Au4GaPb (R3)

Au4GaPb was modelled from Au4GaSn (R3; itself made from Au5Sn by substitution) by replacing Sn by Pb.

Method
VASP relaxed the cell in PBEsol, with PBE PAW potentials (Ga_d, Au, Pb_d), a 450 eV cutoff, Gaussian smearing of 0.1 eV. A copy was also relaxed with the machine-learned potential PET-OMat-S.

Computing times, on virtual CPUs of a shared server
Method | k-points | One run
PBEsol (VASP) | 8×8×8 | not given
r2SCAN (GPAW) | 8×8×8 | 5.9 min on 4 CPUs
PET-OMat-S | n/a | under 1 s on 1 CPU
One run is the wall time to compute the 6-atom cell from scratch, at fixed geometry with those k-points, plus any analysis of its bands, orbitals and charges, which differs between methods.

A machine-learned potential finds that this structure, once disturbed, distorts and gains at least 25 meV per atom. The density of states is a broadened average over interpolated bands, and can be 20% or more from the value at the Fermi level itself.

Structure
The crystal is trigonal (R3). Its primitive cell in fractional coordinates:
a, b, c = 5.517, 5.517, 5.517 Å; α, β, γ = 59.31°, 59.31°, 59.31°
Ga 0.718 0.718 0.718
Pb 0.9678 0.9678 0.9678
Au 0.3274 0.3274 0.3274
Au 0.2477 0.8248 0.4143
Au 0.8248 0.4143 0.2477
Au 0.4143 0.2477 0.8248

Stability
At 0 K, PET-OMat-S finds a vibration that is very soft or unstable.

Properties
Property | Method and value
Formation energy (eV/atom) | PBEsol gives −0.012, PET-OMat-S gives −0.048
Volume per atom (Å³) | PBEsol gives 19.48, PET-OMat-S gives 20.73
Density of states at E_F (states/eV per atom) | PBEsol gives 0.37

It has no band gap in PBEsol.